Tm2CrB2 (Pnma)

The starting structure is that of Er2ReC2 (Pnma), with Er replaced by Tm, Re replaced by Cr, and C replaced by B.

Method
VASP relaxed the atoms and the lattice in PBE, with PBE PAW potentials (B, Cr_pv, Tm_3), a 520 eV cutoff, Gaussian smearing of 0.1 eV and 4×5×3 k-points along the computed cell's own vectors. The spins are collinear and spin–orbit coupling is left out, so no moment has an orbital part. An atom's moment is the part within a sphere round it, so the atoms' moments needn't add up to the cell's. In a test, such moments on V to Ni lay typically 0.2 to 0.4 μB from measured ordered moments. In a test, a search of spin orders like the one below ended with antiparallel spins for three in four known antiferromagnets, and with parallel ones for seven in eight ferromagnets.

Computing times, on virtual CPUs of a shared Intel Xeon server
Method | k-points | Work | Runs | Total CPU time
PBE (VASP) | 4×5×3 | 1 cell of 20 atoms, relaxed | 6 | 3.8 h
A total includes any relaxation, mostly from another method's geometry, and further runs for band edges, spin states, other properties or references, whose cells and meshes can differ.

The 4f electrons of Tm are frozen in the core, as in Tm³⁺, so no computed moment includes theirs. By Hund's rules the free ion has 7 μB, from spin and orbit together, and a crystal's field can lower that. The PBE formation energy is against the pure elements, each relaxed by the same method, and has no fitted corrections. In a test on known compounds, such values lay typically 0.05 eV per atom from measured enthalpies, and over 0.18 in one case of ten.

Structure
The crystal is orthorhombic, Pnma (No. 62), with a = 6.785 Å, b = 5.119 Å, c = 10.027 Å. These and the sites are of the conventional cell, and the computed one has 20 atoms.

Element | Site | Position | Spin moment in PBE, without the 4f electrons of Tm (μB)
B | 4c | 0.1876, 1/4, 0.9552 | −0.08
B | 4c | 0.0422, 1/4, 0.2645 | −0.10
Cr | 4c | 0.2723, 1/4, 0.1404 | 1.48
Tm | 4c | 0.0287, 3/4, 0.2800 | −0.02
Tm | 4c | 0.3186, 1/4, 0.4454 | −0.09

Results
Net spin moment of the 20-atom cell, without the 4f electrons of Tm: PBE gives 5.24 μB
Formation energy: PBE gives 0.033 eV/atom
Volume: PBE gives 17.41 Å³ per atom

In PBE the state given has parallel spins, and no gap or one of under 0.1 eV. Its spins started with sizes of 3 μB on Cr. The crystal was first relaxed from a start with parallel spins, and two other patterns of signs were then tried at that geometry. The first state is the one given. The nearest other had antiparallel spins that cancel, and lay 14 meV per atom of Cr above it. An order that wasn't tried may lie lower. The relaxation kept the symmetry of the atoms and their starting spins. Any distortions of under 0.02 Å were then averaged out.

As the formation energy is positive, the crystal is unstable against its elements in this method.